Relaxed structures: TaW2

Superlattices of TaW2 and NbW2 were built with (001) interfaces. Each has n planes of Ta and then n of Nb, and n was varied. Indices refer to the conventional cell of the ordered crystal (Fmmm). On the cubic axes of the simpler crystal in which Ta and W aren't told apart, (001) is of the type {110}. Each stands free: its atoms and lattice relaxed, so the two kinds of layer share one in-plane lattice. The two pure crystals are given unstrained, in the same structure.

TaW2 (Fmmm), relaxed in vdW-DF-C09 (SIESTA):
{"group": "Fmmm", "cell": {"a": 3.191, "b": 4.546, "c": 13.527}, "sites": [["Ta", "4b", 0, 0, 0.5], ["W", "8i", 0, 0, 0.1689]]}

TaNbW4 (Cmmm), 1 + 1 superlattice, relaxed in r2SCAN (VASP):
{"group": "Cmmm", "cell": {"a": 3.196, "b": 4.557, "c": 13.609}, "sites": [["Nb", "2b", 0, 0.5, 0], ["Ta", "2d", 0, 0, 0.5], ["W", "4k", 0, 0, 0.1697], ["W", "4l", 0, 0.5, 0.3309]]}

TaNbW4 (Cmmm), 1 + 1 superlattice, relaxed in vdW-DF-C09 (SIESTA):
{"group": "Cmmm", "cell": {"a": 3.189, "b": 4.532, "c": 13.561}, "sites": [["Nb", "2b", 0, 0.5, 0], ["Ta", "2d", 0, 0, 0.5], ["W", "4k", 0, 0, 0.1691], ["W", "4l", 0, 0.5, 0.3311]]}

TaNbW4 (Cmme), 2 + 2 superlattice, relaxed in vdW-DF-C09 (SIESTA):
{"group": "Cmme", "cell": {"a": 3.191, "b": 4.532, "c": 27.126}, "sites": [["Nb", "4g", 0, 0.25, 0.1251], ["Ta", "4g", 0, 0.25, 0.6249], ["W", "4g", 0, 0.25, 0.2907], ["W", "4g", 0, 0.25, 0.4594], ["W", "4g", 0, 0.25, 0.7903], ["W", "4g", 0, 0.25, 0.9595]]}

NbW2 (Fmmm), relaxed in vdW-DF-C09 (SIESTA):
{"group": "Fmmm", "cell": {"a": 3.187, "b": 4.518, "c": 13.591}, "sites": [["Nb", "4b", 0, 0, 0.5], ["W", "8i", 0, 0, 0.1691]]}
